Relaxed structures: FePt

Biaxial strain was applied to FePt in the (001) plane. Positive strain is tensile. The atoms and the rest of the lattice relaxed, so that the only stress is the imposed one.

FePt (P4/mmm), spin-polarized, relaxed in LDA (VASP):
{"group": "P4/mmm", "cell": {"a": 2.66, "c": 3.691}, "sites": [["Fe", "1a", 0, 0, 0], ["Pt", "1d", 0.5, 0.5, 0.5]]}

FePt (P4/mmm), -1% biaxial strain in the (001) plane, spin-polarized, relaxed in LDA (VASP):
{"group": "P4/mmm", "cell": {"a": 2.633, "c": 3.728}, "sites": [["Fe", "1a", 0, 0, 0], ["Pt", "1d", 0.5, 0.5, 0.5]]}

FePt (P4/mmm), -0.5% biaxial strain in the (001) plane, spin-polarized, relaxed in LDA (VASP):
{"group": "P4/mmm", "cell": {"a": 2.647, "c": 3.709}, "sites": [["Fe", "1a", 0, 0, 0], ["Pt", "1d", 0.5, 0.5, 0.5]]}

FePt (P4/mmm), +0.5% biaxial strain in the (001) plane, spin-polarized, relaxed in LDA (VASP):
{"group": "P4/mmm", "cell": {"a": 2.673, "c": 3.672}, "sites": [["Fe", "1a", 0, 0, 0], ["Pt", "1d", 0.5, 0.5, 0.5]]}

FePt (P4/mmm), +1% biaxial strain in the (001) plane, spin-polarized, relaxed in LDA (VASP):
{"group": "P4/mmm", "cell": {"a": 2.687, "c": 3.654}, "sites": [["Fe", "1a", 0, 0, 0], ["Pt", "1d", 0.5, 0.5, 0.5]]}

FePt (P4/mmm), +1% biaxial strain in the (001) plane, other dimensions held, spin-polarized, relaxed in LDA (VASP):
{"group": "P4/mmm", "cell": {"a": 2.687, "c": 3.691}, "sites": [["Fe", "1a", 0, 0, 0], ["Pt", "1d", 0.5, 0.5, 0.5]]}
